Relaxed structures: Sr4BiBr5

In Sr4BiBr5, every Bi atom was replaced by P or As. Each began in the structure of Sr4BiBr5, and the atoms and the lattice relaxed within its symmetry.

Sr4BiBr5 (C2/m), relaxed in r2SCAN (VASP):
{"group": "C2/m", "cell": {"a": 19.69, "b": 4.679, "c": 8.983, "beta": 109.11}, "sites": [["Bi", "2a", 0, 0, 0], ["Br", "2c", 0, 0, 0.5], ["Br", "4i", 0.1685, 0.5, 0.8843], ["Br", "4i", 0.1721, 0.5, 0.3556], ["Sr", "4i", 0.0038, 0.5, 0.2541], ["Sr", "4i", 0.1753, 0, 0.135]]}

Sr4BiBr5 (C2/m), relaxed in PBEsol (VASP):
{"group": "C2/m", "cell": {"a": 19.457, "b": 4.625, "c": 8.884, "beta": 109.65}, "sites": [["Bi", "2a", 0, 0, 0], ["Br", "2c", 0, 0, 0.5], ["Br", "4i", 0.1682, 0.5, 0.8884], ["Br", "4i", 0.1727, 0.5, 0.3586], ["Sr", "4i", 0.0041, 0.5, 0.2553], ["Sr", "4i", 0.1765, 0, 0.1381]]}

Sr4BiBr5 (C2/m), relaxed in mBEEF (VASP):
{"group": "C2/m", "cell": {"a": 19.806, "b": 4.693, "c": 9.058, "beta": 108.69}, "sites": [["Bi", "2a", 0, 0, 0], ["Br", "2c", 0, 0, 0.5], ["Br", "4i", 0.1685, 0.5, 0.8801], ["Br", "4i", 0.172, 0.5, 0.3507], ["Sr", "4i", 0.004, 0.5, 0.2529], ["Sr", "4i", 0.1741, 0, 0.131]]}

Sr4BiBr5 (C2/m), relaxed in BLYP (SIESTA):
{"group": "C2/m", "cell": {"a": 20.249, "b": 4.781, "c": 9.345, "beta": 106.01}, "sites": [["Bi", "2a", 0, 0, 0], ["Br", "2c", 0, 0, 0.5], ["Br", "4i", 0.1653, 0.5, 0.3356], ["Br", "4i", 0.1705, 0.5, 0.8827], ["Sr", "4i", 0.0004, 0.5, 0.2477], ["Sr", "4i", 0.1703, 0, 0.1221]]}

Sr4PBr5 (C2/m), relaxed in PBEsol (VASP):
{"group": "C2/m", "cell": {"a": 19.08, "b": 4.436, "c": 8.59, "beta": 107.39}, "sites": [["Br", "2c", 0, 0, 0.5], ["Br", "4i", 0.169, 0.5, 0.8669], ["Br", "4i", 0.169, 0.5, 0.3553], ["P", "2a", 0, 0, 0], ["Sr", "4i", 0.0016, 0.5, 0.2379], ["Sr", "4i", 0.164, 0, 0.1164]]}

Sr4PBr5 (C2/m), relaxed in BLYP (SIESTA):
{"group": "C2/m", "cell": {"a": 19.856, "b": 4.603, "c": 9.017, "beta": 105.45}, "sites": [["Br", "2c", 0, 0, 0.5], ["Br", "4i", 0.1636, 0.5, 0.3385], ["Br", "4i", 0.1701, 0.5, 0.8689], ["P", "2a", 0, 0, 0], ["Sr", "4i", 0.0007, 0.5, 0.767], ["Sr", "4i", 0.1602, 0, 0.1084]]}

Sr4AsBr5 (C2/m), relaxed in PBEsol (VASP):
{"group": "C2/m", "cell": {"a": 19.176, "b": 4.481, "c": 8.654, "beta": 107.85}, "sites": [["As", "2a", 0, 0, 0], ["Br", "2c", 0, 0, 0.5], ["Br", "4i", 0.1688, 0.5, 0.8722], ["Br", "4i", 0.1696, 0.5, 0.356], ["Sr", "4i", 0.002, 0.5, 0.2417], ["Sr", "4i", 0.1667, 0, 0.1213]]}

Sr4AsBr5 (C2/m), relaxed in mBEEF (VASP):
{"group": "C2/m", "cell": {"a": 19.501, "b": 4.563, "c": 8.802, "beta": 107.49}, "sites": [["As", "2a", 0, 0, 0], ["Br", "2c", 0, 0, 0.5], ["Br", "4i", 0.1689, 0.5, 0.8688], ["Br", "4i", 0.1693, 0.5, 0.3512], ["Sr", "4i", 0.002, 0.5, 0.2397], ["Sr", "4i", 0.1655, 0, 0.1184]]}

Sr4AsBr5 (C2/m), relaxed in BLYP (SIESTA):
{"group": "C2/m", "cell": {"a": 19.943, "b": 4.644, "c": 9.083, "beta": 105.58}, "sites": [["As", "2a", 0, 0, 0], ["Br", "2c", 0, 0, 0.5], ["Br", "4i", 0.1639, 0.5, 0.338], ["Br", "4i", 0.1702, 0.5, 0.8721], ["Sr", "4i", 0.0006, 0.5, 0.7638], ["Sr", "4i", 0.1625, 0, 0.1116]]}
